Relaxed structures: Mg2InGa3O8

One point defect at a time was put into Mg2InGa3O8: O vacancy (next to 2 Ga, 1 In and 1 Mg); Mg vacancy; O interstitial. The perfect cell has 28 atoms. Its lattice was held, and the atoms relaxed.

Mg2InGa3O8 (R-3m), relaxed in PBEsol (VASP):
{"group": "R-3m", "cell": {"a": 5.976, "c": 14.998}, "sites": [["Ga", "9d", 0, 0.5, 0.5], ["In", "3a", 0, 0, 0], ["Mg", "6c", 0, 0, 0.377], ["O", "6c", 0, 0, 0.2404], ["O", "18h", 0.0203, 0.5102, 0.7602]]}

A neutral O vacancy (next to 2 Ga, 1 In and 1 Mg) in Mg2InGa3O8 (R-3m), 28-atom cell, relaxed in PBEsol (VASP):
27
Lattice="-5.9757 0 0 2.9879 -5.1751 0 0 3.4501 9.9984" pbc="T T T"
Mg -2.893 -1.67 0.683
O -1.263 -0.729 1.302
O -2.929 -3.503 1.426
O 0.033 -3.431 1.417
O -4.499 -0.785 1.426
Ga -1.466 -4.296 2.526
Ga 1.546 -4.302 2.454
Ga 0.035 -1.685 2.454
O -1.37 -2.604 3.597
O 1.417 -2.632 3.605
O 0.025 0.014 3.613
O -2.94 0.115 3.597
Mg -2.978 -1.719 4.325
In 0.018 -3.44 4.991
Mg -0.069 -0.04 5.645
O -3.053 -1.762 6.413
O -4.448 0.882 6.354
O -0.095 -1.86 6.462
O -1.658 0.848 6.462
Ga -3.128 -0.049 7.471
Ga -4.594 2.491 7.471
Ga -1.593 2.53 7.591
O 1.497 -0.965 8.6
O -3.09 1.666 8.62
O -0.087 1.779 8.6
Mg 0.015 0.008 9.425
In -2.679 -1.547 9.851

A neutral Mg vacancy in Mg2InGa3O8 (R-3m), 28-atom cell, spin-polarized, relaxed in PBEsol (VASP):
27
Lattice="-5.9757 0 0 2.9879 -5.1751 0 0 3.4501 9.9984" pbc="T T T"
In 0 0 0.008
Mg -2.988 -1.725 0.655
O -2.988 -3.543 1.367
O 0 -3.45 1.389
O -4.562 -0.816 1.367
O -1.413 -0.816 1.367
Ga -1.493 -4.312 2.486
Ga 1.493 -4.312 2.486
Ga 0 -1.726 2.486
O 0 0 3.42
O -1.406 -2.639 3.584
O 1.406 -2.639 3.584
O -2.988 0.102 3.584
Mg -2.988 -1.725 4.407
In 0 -3.45 4.956
O 0 -1.923 6.437
O -2.988 -1.725 6.443
O -4.31 0.961 6.437
O -1.665 0.961 6.437
Ga -2.988 -0.007 7.532
Ga -4.488 2.591 7.532
Ga -1.488 2.591 7.532
O -1.581 -0.913 8.608
O 1.581 -0.913 8.608
O 0 1.826 8.608
O -2.988 1.725 8.66
Mg 0 0 9.342

A neutral O interstitial in Mg2InGa3O8 (R-3m), 28-atom cell, relaxed in PBEsol (VASP):
29
Lattice="-5.9757 0 0 2.9879 -5.1751 0 0 3.4501 9.9984" pbc="T T T"
In -2.971 -5.106 0.027
Mg -3.114 -1.738 0.633
O -1.187 -1.508 1.133
O -1.951 -0.185 1.133
O -2.998 -3.531 1.482
O 0.037 -3.37 1.511
O -4.609 -0.742 1.482
Ga -1.458 -4.233 2.526
Ga 1.513 -4.184 2.624
Ga 0.069 -1.684 2.624
O -0.065 0.022 3.631
O -1.396 -2.589 3.675
O 1.442 -2.558 3.719
O -2.991 0.175 3.675
Mg -2.944 -1.64 4.434
In -0.006 -3.394 5.079
Mg 0.002 0.061 5.715
O -2.959 -1.649 6.446
O -4.393 0.973 6.437
O 0.017 -1.762 6.452
O -1.569 0.985 6.452
Ga -1.479 -2.519 7.543
Ga -2.973 0.068 7.543
Ga 1.514 -2.516 7.554
O 1.614 -0.824 8.617
O -2.991 1.783 8.617
O 0.042 1.899 8.616
O -1.556 -0.839 8.654
Mg 0.014 0.068 9.442
